Relaxed structures: Pd4AgZn5

In Pd4AgZn5, one Ag atom in 4 was replaced by Mg or Pt. All runs used one cell of 40 atoms, in which the atoms and the lattice relaxed.

Pd4AgZn5 (P4/mmm), relaxed in PBEsol (VASP):
{"group": "P4/mmm", "cell": {"a": 2.87, "c": 17.048}, "sites": [["Ag", "1a", 0, 0, 0], ["Pd", "2g", 0, 0, 0.2064], ["Pd", "2g", 0, 0, 0.4021], ["Zn", "1d", 0.5, 0.5, 0.5], ["Zn", "2h", 0.5, 0.5, 0.1092], ["Zn", "2h", 0.5, 0.5, 0.3045]]}

Mg substituting for Ag in Pd4AgZn5 (P4/mmm), 1 in 4, relaxed in PBEsol (VASP):
{"group": "I4/mmm", "cell": {"a": 5.755, "c": 34.083}, "sites": [["Ag", "2b", 0, 0, 0.5], ["Ag", "4c", 0, 0.5, 0], ["Mg", "2a", 0, 0, 0], ["Pd", "4e", 0, 0, 0.1012], ["Pd", "4e", 0, 0, 0.202], ["Pd", "4e", 0, 0, 0.2994], ["Pd", "4e", 0, 0, 0.394], ["Pd", "8g", 0, 0.5, 0.104], ["Pd", "8g", 0, 0.5, 0.2013], ["Zn", "8f", 0.25, 0.25, 0.25], ["Zn", "16m", 0.2434, 0.2434, 0.4444], ["Zn", "16m", 0.2461, 0.2461, 0.1526]]}

Pt substituting for Ag in Pd4AgZn5 (P4/mmm), 1 in 4, relaxed in PBEsol (VASP):
{"group": "I4/mmm", "cell": {"a": 5.724, "c": 34.094}, "sites": [["Ag", "2b", 0, 0, 0.5], ["Ag", "4c", 0, 0.5, 0], ["Pd", "4e", 0, 0, 0.1048], ["Pd", "4e", 0, 0, 0.2002], ["Pd", "4e", 0, 0, 0.2985], ["Pd", "4e", 0, 0, 0.4], ["Pd", "8g", 0, 0.5, 0.1027], ["Pd", "8g", 0, 0.5, 0.2009], ["Pt", "2a", 0, 0, 0], ["Zn", "8f", 0.25, 0.25, 0.25], ["Zn", "16m", 0.2434, 0.2434, 0.0537], ["Zn", "16m", 0.2463, 0.2463, 0.3482]]}
